Crystal record: Sc4PO4Cl (C2/m)

Sc4PO4Cl was derived from Bi4PO4Cl (C2/m; itself made from Bi2O2Se by substitution) by replacing Bi by Sc.

The geometry is from PBE (Quantum ESPRESSO, 50 Ry cutoff) under symmetry constraints. Values from the machine-learned potential SevenNet-l3i5 follow a separate relaxation.

Computing times, on virtual CPUs of a shared server
Method | k-points | One run
PBE (Quantum ESPRESSO) | 9×9×4 | 5.4 min on 8 CPUs
SevenNet-l3i5 | n/a | 1 s on 1 CPU
One run is the wall time to compute the 10-atom cell from scratch, at fixed geometry with those k-points, plus any analysis of its bands, orbitals and charges, which differs between methods.

The cell's proportions changed by 77% as it relaxed. The formation energy's elemental references include orthorhombic P.

{"space_group": "C2/m (No. 12)", "abc_angstrom": [12.38, 3.542, 8.045], "angles": [90, 110.23, 90], "sites": [["O", "4i", 0.2715, 0, 0.1337], ["O", "4i", 0.2799, 0, 0.6428], ["P", "2c", 0, 0, 0.5], ["Cl", "2a", 0, 0, 0], ["Sc", "4i", 0.6822, 0, 0.0991], ["Sc", "4i", 0.3404, 0, 0.4305]]}

At 0 K, SevenNet-l3i5 finds no imaginary vibration in a supercell of 80 atoms.

Property | Method and value
Band gap (eV) | PBE gives 1.07
Formation energy (eV/atom) | PBE gives −2.830, SevenNet-l3i5 gives −2.858
Volume per atom (Å³) | PBE gives 16.55, SevenNet-l3i5 gives 16.55
Bulk modulus (GPa) | SevenNet-l3i5 gives 80

In PBE the gap is direct; the valence edge is mainly P p and Sc d; the conduction edge is mainly Sc d. Local-orbital LDA in the program CP2K disagrees on the band gap, giving 0.76 eV.